Magnetic moments of Eu2Pd2Al (Fdd2)

The starting structure is that of Sr2Pd2Al (Fdd2), with Sr replaced by Eu.

VASP relaxed the atoms and the lattice in PBE+U, with PBE PAW potentials (Al, Pd, Eu), a 520 eV cutoff, Gaussian smearing of 0.1 eV, U = 6 eV on Eu f and 6×6×6 k-points along the computed cell's own vectors. The spins are collinear and spin–orbit coupling is left out, so no moment has an orbital part. An atom's moment is the part within a sphere round it, so the atoms' moments needn't add up to the cell's. In a test, a search of spin orders like the one below ended with antiparallel spins for three in four known antiferromagnets, and with parallel ones for seven in eight ferromagnets.

Computing times, on virtual CPUs of a shared server
Method | k-points | Work | Runs | Total CPU time
PBE+U (VASP) | 6×6×6 | 1 cell of 10 atoms, relaxed | 6 | 44 h
A total includes any relaxation, mostly from another method's geometry, and further runs for band edges, spin states, other properties or references, whose cells and meshes can differ.

The PBE+U formation energy is against the pure elements, each relaxed by the same method, and has no fitted corrections. In a test on known compounds, such values lay typically 0.05 eV per atom from measured enthalpies, and over 0.18 in one case of ten. It doesn't show whether the crystal is stable against other compounds.

The crystal is orthorhombic (Fdd2). Its 10-atom cell in extended XYZ format, in Å:
10
Lattice="0 7.8586 2.9922 5.151 0 2.9922 5.151 7.8586 0" pbc="T T T"
Al 5.151 7.859 0.022
Al 2.576 3.929 1.518
Pd 1.678 9.777 3.165
Pd 8.624 5.94 3.165
Pd 6.048 5.847 4.661
Pd 4.254 9.87 4.661
Eu 6.875 8.632 3.128
Eu 3.427 7.085 3.128
Eu 6.002 12.561 4.624
Eu 9.451 11.014 4.624

Spin moments in μB, in the same order of atoms:
PBE+U: 0.00 0.00 −0.02 −0.02 −0.02 −0.02 6.75 6.75 6.75 6.75

Net spin moment of the 10-atom cell: PBE+U gives 28.68 μB
Formation energy: PBE+U gives −0.692 eV/atom
Volume: PBE+U gives 24.22 Å³ per atom

In PBE+U the state given has parallel spins, and no gap or one of under 0.1 eV. Its spins started with sizes of 7 μB on Eu. The crystal was first relaxed from a start with parallel spins, and two other patterns of signs were then tried at that geometry. The first state is the one given. The nearest other had antiparallel spins that cancel, and lay within 1 meV per atom of Eu of it, above or below. So small a difference leaves the true order open. The relaxation kept the symmetry of the atoms and their starting spins. Any distortions of under 0.02 Å were then averaged out.